Relaxed structures: GeSb2S2Te2

In GeSb2S2Te2, every Sb atom was replaced by Sc, As or Bi. Each began in the structure of GeSb2S2Te2, and the atoms and the lattice relaxed within its symmetry.

GeAs2S2Te2 (Imm2), held on the lattice of GeSb2S2Te2, relaxed in PBE (GPAW):
{"group": "Imm2", "cell": {"a": 5.657, "b": 6.039, "c": 11.865}, "sites": [["As", "2a", 0, 0, 0.5183], ["As", "2b", 0, 0.5, 0.7715], ["Ge", "2a", 0, 0, 0.0426], ["S", "2a", 0, 0, 0.2325], ["S", "2b", 0, 0.5, 0.9653], ["Te", "2a", 0, 0, 0.7328], ["Te", "2b", 0, 0.5, 0.487]]}
